Relaxed structures: RbCl2F

Films of RbCl2F with (110) faces were cut to different thicknesses. Each has the bulk's composition, and bare surfaces. Indices refer to the conventional cell of the ordered crystal (P4/mmm). The in-plane lattice was held at the bulk's, and all atoms relaxed.

RbCl2F (P4/mmm), relaxed in r2SCAN+rVV10 (our DFT code):
{"group": "P4/mmm", "cell": {"a": 3.896, "c": 6.877}, "sites": [["Cl", "2h", 0.5, 0.5, 0.3498], ["F", "1c", 0.5, 0.5, 0], ["Rb", "1a", 0, 0, 0]]}

RbCl2F (P4/mmm), relaxed in WC (SIESTA):
{"group": "P4/mmm", "cell": {"a": 3.945, "c": 6.819}, "sites": [["Cl", "2h", 0.5, 0.5, 0.3458], ["F", "1c", 0.5, 0.5, 0], ["Rb", "1a", 0, 0, 0]]}

The (110) surface of RbCl2F (P4/mmm), 8.4 Å film, relaxed in HSE06 (our DFT code):
12
Lattice="7.0122 0 0 0 5.6439 0 0 0 18.5866" pbc="T T F"
Cl 2.485 0 6.345
Cl 4.527 0 6.345
Rb 0 2.822 6.505
F 0 0 6.554
Rb 0 0 9.293
F 0 2.822 9.293
Cl 2.492 2.822 9.293
Cl 4.52 2.822 9.293
F 0 0 12.032
Rb 0 2.822 12.081
Cl 2.485 0 12.242
Cl 4.527 0 12.242

The (110) surface of RbCl2F (P4/mmm), 8.4 Å film, relaxed in PBEsol (GPAW):
12
Lattice="6.811 0 0 0 5.5808 0 0 0 18.5866" pbc="T T F"
Cl 2.354 0 6.434
Cl 4.457 0 6.434
Rb 0 2.79 6.509
F 0 0 6.559
Rb 0 0 9.293
F 0 2.79 9.293
Cl 2.365 2.79 9.293
Cl 4.446 2.79 9.293
F 0 0 12.028
Rb 0 2.79 12.078
Cl 2.354 0 12.153
Cl 4.457 0 12.153

The (110) surface of RbCl2F (P4/mmm), 8.4 Å film, relaxed in r2SCAN (our DFT code):
12
Lattice="6.9165 0 0 0 5.585 0 0 0 18.5866" pbc="T T F"
Cl 2.414 0 6.46
Cl 4.503 0 6.46
Rb 0 2.792 6.515
F 0 0 6.563
Rb 0 0 9.293
F 0 2.792 9.293
Cl 2.424 2.792 9.293
Cl 4.492 2.792 9.293
F 0 0 12.024
Cl 2.414 0 12.127
Cl 4.503 0 12.127
Rb 0 2.792 12.072

The (110) surface of RbCl2F (P4/mmm), 8.4 Å film, relaxed in r2SCAN+rVV10 (our DFT code):
12
Lattice="6.8768 0 0 0 5.5103 0 0 0 18.5866" pbc="T T F"
Cl 2.394 0 6.529
Cl 4.483 0 6.529
Rb 0 2.755 6.532
F 0 0 6.58
Rb 0 0 9.293
F 0 2.755 9.293
Cl 2.404 2.755 9.293
Cl 4.473 2.755 9.293
F 0 0 12.006
Cl 2.394 0 12.058
Cl 4.483 0 12.058
Rb 0 2.755 12.055

The (110) surface of RbCl2F (P4/mmm), 8.4 Å film, relaxed in WC (SIESTA):
12
Lattice="6.8186 0 0 0 5.5795 0 0 0 18.5866" pbc="T T F"
Cl 2.342 0 6.454
Cl 4.476 0 6.454
Rb 0 2.79 6.52
F 0 0 6.569
Rb 0 0 9.293
F 0 2.79 9.293
Cl 2.355 2.79 9.293
Cl 4.463 2.79 9.293
F 0 0 12.017
Cl 2.342 0 12.133
Cl 4.476 0 12.133
Rb 0 2.79 12.067

The (110) surface of RbCl2F (P4/mmm), 11.2 Å film, relaxed in HSE06 (our DFT code):
16
Lattice="7.0122 0 0 0 5.6439 0 0 0 21.3799" pbc="T T F"
Cl 2.486 0 6.339
Cl 4.526 0 6.339
Rb 0 2.822 6.477
F 0 0 6.564
F 0 2.822 9.237
Cl 2.492 2.822 9.247
Cl 4.52 2.822 9.247
Rb 0 0 9.295
F 0 0 12.143
Cl 2.492 0 12.133
Cl 4.52 0 12.133
Rb 0 2.822 12.085
F 0 2.822 14.816
Rb 0 0 14.903
Cl 2.486 2.822 15.041
Cl 4.526 2.822 15.041

The (110) surface of RbCl2F (P4/mmm), 11.2 Å film, relaxed in PBEsol (GPAW):
16
Lattice="6.811 0 0 0 5.5808 0 0 0 21.3799" pbc="T T F"
Cl 2.354 0 6.444
Cl 4.457 0 6.444
Rb 0 2.79 6.488
F 0 0 6.586
F 0 2.79 9.242
Rb 0 0 9.313
Cl 2.364 2.79 9.26
Cl 4.447 2.79 9.26
F 0 0 12.138
Cl 2.364 0 12.12
Cl 4.447 0 12.12
Rb 0 2.79 12.067
F 0 2.79 14.794
Rb 0 0 14.892
Cl 2.354 2.79 14.936
Cl 4.457 2.79 14.936

The (110) surface of RbCl2F (P4/mmm), 11.2 Å film, relaxed in r2SCAN (our DFT code):
16
Lattice="6.9165 0 0 0 5.585 0 0 0 21.3799" pbc="T T F"
Cl 2.414 0 6.472
Cl 4.503 0 6.472
Rb 0 2.792 6.495
F 0 0 6.593
F 0 2.792 9.243
Rb 0 0 9.32
Cl 2.423 2.792 9.268
Cl 4.493 2.792 9.268
F 0 0 12.136
Cl 2.423 0 12.112
Cl 4.493 0 12.112
Rb 0 2.792 12.06
F 0 2.792 14.787
Rb 0 0 14.885
Cl 2.414 2.792 14.908
Cl 4.503 2.792 14.908

The (110) surface of RbCl2F (P4/mmm), 11.2 Å film, relaxed in r2SCAN+rVV10 (our DFT code):
16
Lattice="6.8768 0 0 0 5.5103 0 0 0 21.3799" pbc="T T F"
Rb 0 2.755 6.523
F 0 0 6.629
Cl 2.394 0 6.566
Cl 4.483 0 6.566
Rb 0 0 9.341
F 0 2.755 9.252
Cl 2.404 2.755 9.297
Cl 4.473 2.755 9.297
Rb 0 2.755 12.039
F 0 0 12.127
Cl 2.404 0 12.083
Cl 4.473 0 12.083
F 0 2.755 14.751
Cl 2.394 2.755 14.814
Cl 4.483 2.755 14.814
Rb 0 0 14.857

The (110) surface of RbCl2F (P4/mmm), 11.2 Å film, relaxed in WC (SIESTA):
16
Lattice="6.8186 0 0 0 5.5795 0 0 0 21.3799" pbc="T T F"
Cl 2.343 0 6.468
Cl 4.476 0 6.468
Rb 0 2.79 6.501
F 0 0 6.598
F 0 2.79 9.244
Rb 0 0 9.317
Cl 2.354 2.79 9.265
Cl 4.464 2.79 9.265
F 0 0 12.136
Cl 2.354 0 12.115
Cl 4.464 0 12.115
Rb 0 2.79 12.063
F 0 2.79 14.782
Rb 0 0 14.879
Cl 2.343 2.79 14.912
Cl 4.476 2.79 14.912

The (110) surface of RbCl2F (P4/mmm), 14.0 Å film, relaxed in HSE06 (our DFT code):
20
Lattice="7.0122 0 0 0 5.6439 0 0 0 24.1733" pbc="T T F"
Cl 2.486 0 6.32
Cl 4.527 0 6.32
F 0 0 6.541
Rb 0 2.822 6.469
F 0 2.822 9.24
Cl 2.492 2.822 9.239
Cl 4.52 2.822 9.239
Rb 0 0 9.271
F 0 0 12.087
Cl 2.491 0 12.087
Cl 4.521 0 12.087
Rb 0 2.822 12.087
Rb 0 0 14.902
F 0 2.822 14.933
Cl 2.492 2.822 14.934
Cl 4.52 2.822 14.934
F 0 0 17.632
Rb 0 2.822 17.704
Cl 2.486 0 17.853
Cl 4.527 0 17.853

The (110) surface of RbCl2F (P4/mmm), 14.0 Å film, relaxed in PBEsol (GPAW):
20
Lattice="6.811 0 0 0 5.5808 0 0 0 24.1733" pbc="T T F"
Cl 2.354 0 6.428
Cl 4.457 0 6.428
Rb 0 2.79 6.49
F 0 0 6.561
Rb 0 0 9.291
F 0 2.79 9.259
Cl 2.364 2.79 9.263
Cl 4.447 2.79 9.263
F 0 0 12.087
Cl 2.363 0 12.087
Cl 4.448 0 12.087
Rb 0 2.79 12.087
Rb 0 0 14.882
F 0 2.79 14.914
Cl 2.364 2.79 14.91
Cl 4.447 2.79 14.91
F 0 0 17.612
Cl 2.354 0 17.746
Cl 4.457 0 17.746
Rb 0 2.79 17.684

The (110) surface of RbCl2F (P4/mmm), 14.0 Å film, relaxed in r2SCAN (our DFT code):
20
Lattice="6.9165 0 0 0 5.585 0 0 0 24.1733" pbc="T T F"
Cl 2.414 0 6.464
Cl 4.503 0 6.464
Rb 0 2.792 6.504
F 0 0 6.577
Rb 0 0 9.304
F 0 2.792 9.266
Cl 2.423 2.792 9.276
Cl 4.493 2.792 9.276
F 0 0 12.087
Cl 2.423 0 12.087
Cl 4.494 0 12.087
Rb 0 2.792 12.087
Rb 0 0 14.87
F 0 2.792 14.907
Cl 2.423 2.792 14.897
Cl 4.493 2.792 14.897
F 0 0 17.596
Cl 2.414 0 17.709
Cl 4.503 0 17.709
Rb 0 2.792 17.67

The (110) surface of RbCl2F (P4/mmm), 14.0 Å film, relaxed in r2SCAN+rVV10 (our DFT code):
20
Lattice="6.8768 0 0 0 5.5103 0 0 0 24.1733" pbc="T T F"
F 0 0 6.629
Cl 2.394 0 6.576
Cl 4.483 0 6.576
Rb 0 2.755 6.554
Rb 0 0 9.34
F 0 2.755 9.296
Cl 2.403 2.755 9.328
Cl 4.473 2.755 9.328
F 0 0 12.087
Cl 2.403 0 12.087
Cl 4.474 0 12.087
Rb 0 2.755 12.087
Rb 0 0 14.833
Cl 2.403 2.755 14.845
Cl 4.473 2.755 14.845
F 0 2.755 14.877
F 0 0 17.544
Cl 2.394 0 17.597
Cl 4.483 0 17.597
Rb 0 2.755 17.619

The (110) surface of RbCl2F (P4/mmm), 14.0 Å film, relaxed in WC (SIESTA):
20
Lattice="6.8186 0 0 0 5.5795 0 0 0 24.1733" pbc="T T F"
Cl 2.343 0 6.458
Cl 4.476 0 6.458
Rb 0 2.79 6.505
F 0 0 6.583
Rb 0 0 9.302
F 0 2.79 9.263
Cl 2.354 2.79 9.272
Cl 4.464 2.79 9.272
F 0 0 12.087
Cl 2.353 0 12.087
Cl 4.465 0 12.087
Rb 0 2.79 12.087
Rb 0 0 14.872
F 0 2.79 14.91
Cl 2.354 2.79 14.901
Cl 4.464 2.79 14.901
F 0 0 17.59
Cl 2.343 0 17.715
Cl 4.476 0 17.715
Rb 0 2.79 17.668

The (110) surface of RbCl2F (P4/mmm), 16.8 Å film, relaxed in HSE06 (our DFT code):
24
Lattice="7.0122 0 0 0 5.6439 0 0 0 26.9666" pbc="T T F"
Cl 2.486 0 6.304
Cl 4.526 0 6.304
F 0 0 6.528
Rb 0 2.822 6.451
F 0 2.822 9.22
Cl 2.492 2.822 9.217
Cl 4.52 2.822 9.217
Rb 0 0 9.259
F 0 0 12.091
Cl 2.491 0 12.075
Cl 4.521 0 12.075
Rb 0 2.822 12.062
Rb 0 0 14.904
F 0 2.822 14.876
Cl 2.491 2.822 14.891
Cl 4.521 2.822 14.891
F 0 0 17.747
Cl 2.492 0 17.749
Cl 4.52 0 17.749
Rb 0 2.822 17.707
F 0 2.822 20.438
Rb 0 0 20.516
Cl 2.486 2.822 20.663
Cl 4.526 2.822 20.663

The (110) surface of RbCl2F (P4/mmm), 16.8 Å film, relaxed in PBEsol (GPAW):
24
Lattice="6.811 0 0 0 5.5808 0 0 0 26.9666" pbc="T T F"
Cl 2.354 0 6.424
Cl 4.457 0 6.424
Rb 0 2.79 6.48
F 0 0 6.56
F 0 2.79 9.244
Rb 0 0 9.291
Cl 2.364 2.79 9.253
Cl 4.447 2.79 9.253
F 0 0 12.1
Cl 2.363 0 12.088
Cl 4.448 0 12.088
Rb 0 2.79 12.069
Rb 0 0 14.898
F 0 2.79 14.867
Cl 2.363 2.79 14.878
Cl 4.448 2.79 14.878
F 0 0 17.723
Cl 2.364 0 17.713
Cl 4.447 0 17.713
Rb 0 2.79 17.676
F 0 2.79 20.406
Rb 0 0 20.487
Cl 2.354 2.79 20.542
Cl 4.457 2.79 20.542

The (110) surface of RbCl2F (P4/mmm), 16.8 Å film, relaxed in r2SCAN (our DFT code):
24
Lattice="6.9165 0 0 0 5.585 0 0 0 26.9666" pbc="T T F"
Cl 2.414 0 6.465
Cl 4.503 0 6.465
Rb 0 2.792 6.498
F 0 0 6.583
Rb 0 0 9.31
F 0 2.792 9.255
Cl 2.423 2.792 9.271
Cl 4.493 2.792 9.271
F 0 0 12.106
Cl 2.423 0 12.094
Cl 4.494 0 12.094
Rb 0 2.792 12.071
Rb 0 0 14.895
F 0 2.792 14.86
Cl 2.423 2.792 14.872
Cl 4.494 2.792 14.872
F 0 0 17.711
Cl 2.423 0 17.695
Cl 4.493 0 17.695
Rb 0 2.792 17.657
F 0 2.792 20.383
Rb 0 0 20.468
Cl 2.414 2.792 20.502
Cl 4.503 2.792 20.502

The (110) surface of RbCl2F (P4/mmm), 16.8 Å film, relaxed in r2SCAN+rVV10 (our DFT code):
24
Lattice="6.8768 0 0 0 5.5103 0 0 0 26.9666" pbc="T T F"
Cl 2.394 0 6.599
Cl 4.483 0 6.599
Rb 0 2.755 6.565
F 0 0 6.656
F 0 2.755 9.3
Cl 2.404 2.755 9.341
Cl 4.473 2.755 9.341
Rb 0 0 9.368
F 0 0 12.129
Cl 2.403 0 12.118
Cl 4.474 0 12.118
Rb 0 2.755 12.087
F 0 2.755 14.838
Cl 2.403 2.755 14.849
Cl 4.474 2.755 14.849
Rb 0 0 14.88
Cl 2.404 0 17.626
Cl 4.473 0 17.626
Rb 0 2.755 17.599
F 0 0 17.667
F 0 2.755 20.31
Rb 0 0 20.401
Cl 2.394 2.755 20.367
Cl 4.483 2.755 20.367

The (110) surface of RbCl2F (P4/mmm), 16.8 Å film, relaxed in WC (SIESTA):
24
Lattice="6.8186 0 0 0 5.5795 0 0 0 26.9666" pbc="T T F"
Cl 2.343 0 6.458
Cl 4.476 0 6.458
Rb 0 2.79 6.497
F 0 0 6.588
Rb 0 0 9.307
F 0 2.79 9.253
Cl 2.354 2.79 9.265
Cl 4.464 2.79 9.265
F 0 0 12.106
Cl 2.353 0 12.097
Cl 4.465 0 12.097
Rb 0 2.79 12.073
Rb 0 0 14.894
F 0 2.79 14.861
Cl 2.353 2.79 14.87
Cl 4.465 2.79 14.87
F 0 0 17.714
Cl 2.354 0 17.701
Cl 4.464 0 17.701
Rb 0 2.79 17.659
F 0 2.79 20.378
Rb 0 0 20.47
Cl 2.343 2.79 20.509
Cl 4.476 2.79 20.509
